Relaxed structures: CuCrS2

One point defect at a time was put into CuCrS2: Cu-on-Cr antisite; S-on-Cu antisite; Cr-on-Cu antisite. The perfect cell has 28 atoms. Its lattice was held, and the atoms relaxed.

A neutral Cu-on-Cr antisite in CuCrS2 (R3m), 28-atom cell, spin-polarized, relaxed in PBEsol (VASP):
{"group": "R3", "cell": {"a": 9.16, "c": 18.125}, "sites": [["Cr", "9b", 0.0475, 0.2383, 0.6671], ["Cr", "9b", 0.1422, 0.7178, 0.9984], ["Cu", "3a", 0, 0, 0.0153], ["Cu", "3a", 0, 0, 0.866], ["Cu", "9b", 0.038, 0.2315, 0.5198], ["Cu", "9b", 0.1448, 0.7126, 0.8536], ["S", "3a", 0, 0, 0.2553], ["S", "3a", 0, 0, 0.7377], ["S", "9b", 0.0474, 0.2358, 0.3994], ["S", "9b", 0.0487, 0.2482, 0.9163], ["S", "9b", 0.1355, 0.7156, 0.734], ["S", "9b", 0.1409, 0.71, 0.2553]]}

A neutral S-on-Cu antisite in CuCrS2 (R3m), 28-atom cell, spin-polarized, relaxed in PBEsol (VASP):
28
Lattice="5.1932 -0.9994 -6.0415 3.4621 3.9977 6.0415 1.7311 -4.9971 6.0415" pbc="T T T"
Cu 5.092 -0.994 -3.439
S 5.155 -0.962 -1.268
S 1.751 -0.963 -0.89
Cr 5.157 -2.96 -0.056
Cr 6.898 0.037 -0.047
Cr 3.536 0.077 0.043
Cr 6.839 -5.937 0.061
S 5.158 -4.962 1.294
S 5.23 1.023 1.338
S 3.448 -1.999 1.442
S 6.87 -1.978 1.399
S 8.606 0.996 1.411
S 1.702 1.037 1.477
Cu 5.169 -3.067 2.614
Cu 8.608 -2.95 2.605
Cu 6.898 0.037 2.62
Cu 3.518 0.064 2.609
Cu 2.526 -3.598 2.817
S 1.67 -3.01 4.771
S 5.16 -3.006 4.8
S 8.636 -2.952 4.795
S 3.433 0.027 4.783
S 6.861 0.037 4.809
Cr 3.369 -2.013 5.974
Cr 6.888 -1.984 6.04
Cr 5.132 0.965 6.129
S 5.077 -1.025 7.236
S 6.585 -1.763 9.249

A neutral Cr-on-Cu antisite in CuCrS2 (R3m), 28-atom cell, spin-polarized, relaxed in PBEsol (VASP):
{"group": "R3", "cell": {"a": 9.16, "c": 18.125}, "sites": [["Cr", "3a", 0, 0, 0.4278], ["Cr", "3a", 0, 0, 0.5704], ["Cr", "9b", 0.0497, 0.2388, 0.2382], ["Cr", "9b", 0.1408, 0.7112, 0.5719], ["Cu", "9b", 0.0541, 0.2444, 0.0925], ["Cu", "9b", 0.1397, 0.7145, 0.4259], ["S", "3a", 0, 0, 0.3044], ["S", "3a", 0, 0, 0.8253], ["S", "9b", 0.0459, 0.2385, 0.9722], ["S", "9b", 0.0487, 0.2366, 0.4942], ["S", "9b", 0.144, 0.7138, 0.3057], ["S", "9b", 0.1449, 0.7162, 0.8254]]}
